Computed properties of ScWCr (Imma)

This crystal was derived from ScWFe (Imma) by replacing Fe by Cr.

Method
The geometry is from PBEsol (GPAW, 650 eV cutoff) under symmetry constraints. Values from the machine-learned potential MACE-MPA-0 follow a separate relaxation.

Computing times, on virtual CPUs of a shared Intel Xeon server
Method | k-points | One run
PBEsol (GPAW) | 9×9×9 | 2 min on 6 CPUs
r2SCAN (VASP) | 9×9×9 | not given
MACE-MPA-0 | n/a | under 1 s on 1 CPU
PBEsol+DMFT (w2dynamics) | 8×8×8 | not given
One run is the wall time to compute the 6-atom cell from scratch, at fixed geometry with those k-points, plus any analysis of its bands, orbitals and charges, which differs between methods. DMFT's k-points and times are for primitive cells, which can have fewer atoms, and one run covers its bands and all the iterations of its loop.

The properties listed below are for a state with no moment on Cr. The density of states is a broadened average over interpolated bands, and can be 20% or more from the value at the Fermi level itself.

Structure
The crystal is orthorhombic (Imma). Its primitive cell in JSON:
{"lattice_angstrom": [[-2.6375, 2.5516, 3.6103], [2.6375, -2.5516, 3.6103], [2.6375, 2.5516, -3.6103]], "species": ["Sc", "Sc", "Cr", "Cr", "W", "W"], "fractional": [[0.8769, 0.6269, 0.25], [0.1231, 0.3731, 0.75], [0.0, 0.0, 0.0], [0.5, 0.0, 0.5], [0.5, 0.5, 0.5], [0.5, 0.0, 0.0]]}

Properties
Method | Formation energy (eV/atom) | Volume per atom (Å³) | Bulk modulus (GPa) | Density of states at E_F (states/eV per atom)
PBEsol | 0.111 | 16.20 | n/a | 1.25
MACE-MPA-0 | 0.076 | 16.70 | 142 | n/a

It has no band gap in PBEsol, and the states at the Fermi level are mainly Cr d and Sc d. Dynamical mean-field theory (PBEsol+DMFT in w2dynamics; U = 4.5 eV and J = 0.7 eV on Cr d) describes the paramagnet at 600 K. Such results depend on U and J. The paramagnet is a Fermi liquid. It has a mass enhancement of 1.2 and no large unscreened d moment.

Stability
At 0 K, MACE-MPA-0 finds it unstable, with imaginary vibration at the zone centre (down to 37i cm⁻¹). In PBEsol it is unstable against its elements.